Relaxed structures: SnSi7C8

The amount of P in SnSi7C8 was varied, by putting it in place of one C atom (site 2 of 4) in cells of 32 and 16 atoms. In each cell the atoms and the lattice relaxed.

P substituting for C (site 2 of 4) in SnSi7C8 (Fmm2), 6.25% P, relaxed in r2SCAN (VASP):
32
Lattice="6.3639 0 0 0 -6.3513 4.4707 0 -6.3636 -4.4881" pbc="T T T"
Sn 3.182 -6.392 -3.378
Si 0 -6.337 -3.399
C 1.428 -6.342 -2.175
C 4.936 -6.342 -2.175
C 1.568 -3.205 -2.239
C 4.796 -3.205 -2.239
Si 1.404 -7.995 -1.289
Si 4.96 -7.995 -1.289
Si 1.587 -11.064 -1.112
Si 4.777 -11.064 -1.112
Si 1.566 -4.756 -1.112
Si 4.798 -4.756 -1.112
Si 1.598 -1.628 -1.115
Si 4.766 -1.628 -1.115
C 3.182 -10.959 -0.085
C 0 -8.146 -0.088
C 0 -4.616 -0.086
C 3.182 -1.778 -0.094
C 0 -11.124 -0.017
P 3.182 -7.895 -0.01
C 3.182 -4.765 -0.004
C 0 -1.561 -0.015
Si 0 -9.603 1.106
Sn 0 -6.369 1.121
Si 3.182 -3.218 1.086
Si 0 -3.143 1.056
Si 3.182 -9.666 1.25
Si 3.182 -6.143 1.3
C 1.572 -3.197 2.158
C 4.792 -3.197 2.158
C 1.701 -6.322 2.402
C 4.663 -6.322 2.402

P substituting for C (site 2 of 4) in SnSi7C8 (Fmm2), 6.25% P, relaxed in PBEsol (GPAW):
32
Lattice="6.3713 0 0 0 -6.3583 4.4745 0 -6.3707 -4.492" pbc="T T T"
Sn 3.186 -6.4 -3.382
Si 0 -6.344 -3.407
C 1.433 -6.346 -2.182
C 4.939 -6.346 -2.182
C 1.567 -3.208 -2.238
C 4.804 -3.208 -2.238
Si 1.404 -8.004 -1.295
Si 4.967 -8.004 -1.295
Si 1.586 -11.075 -1.112
Si 4.785 -11.075 -1.112
Si 1.57 -4.763 -1.112
Si 4.801 -4.763 -1.112
Si 1.598 -1.63 -1.116
Si 4.773 -1.63 -1.116
C 3.186 -10.976 -0.083
C 0 -8.151 -0.081
C 0 -4.628 -0.083
C 3.186 -1.776 -0.092
C 0 -11.135 -0.019
P 3.186 -7.902 -0.01
C 3.186 -4.77 -0.008
C 0 -1.563 -0.016
Si 0 -9.614 1.112
Sn 0 -6.377 1.122
Si 3.186 -3.221 1.089
Si 0 -3.148 1.057
Si 3.186 -9.68 1.256
Si 3.186 -6.143 1.303
C 1.574 -3.204 2.158
C 4.797 -3.204 2.158
C 1.697 -6.33 2.403
C 4.674 -6.33 2.403

P substituting for C (site 2 of 4) in SnSi7C8 (Fmm2), 12.5% P, relaxed in r2SCAN (VASP):
16
Lattice="3.2155 0.0151 4.5345 -3.2155 0.0151 4.5345 3.2155 -6.4323 -0.0214" pbc="T T T"
Si 3.216 -6.185 1.251
C 1.612 -3.256 2.221
C 1.743 -6.37 2.371
C 4.688 -6.37 2.371
Si -1.416 -1.643 3.233
Si 1.416 -1.643 3.233
Si 1.62 -4.774 3.421
Si 4.811 -4.774 3.421
C 0 -1.787 4.439
C 0 -4.767 4.523
C 3.216 -4.688 4.45
P 3.216 -1.547 4.521
Si 0 -3.238 5.646
Sn 0 -0.032 5.679
Si 3.216 -3.364 5.756
C 1.603 -3.241 6.756

P substituting for C (site 2 of 4) in SnSi7C8 (Fmm2), 12.5% P, relaxed in PBEsol (GPAW):
16
Lattice="3.2175 0.0152 4.5375 -3.2175 0.0152 4.5375 3.2175 -6.4398 -0.0216" pbc="T T T"
Si 3.218 -6.185 1.252
C 1.616 -3.262 2.223
C 1.737 -6.376 2.371
C 4.698 -6.376 2.371
Si -1.415 -1.645 3.23
Si 1.415 -1.645 3.23
Si 1.618 -4.779 3.425
Si 4.817 -4.779 3.425
C 0 -1.785 4.447
C 0 -4.768 4.521
C 3.218 -4.701 4.454
P 3.218 -1.548 4.526
Si 0 -3.241 5.653
Sn 0 -0.034 5.681
Si 3.218 -3.374 5.762
C 1.602 -3.247 6.761
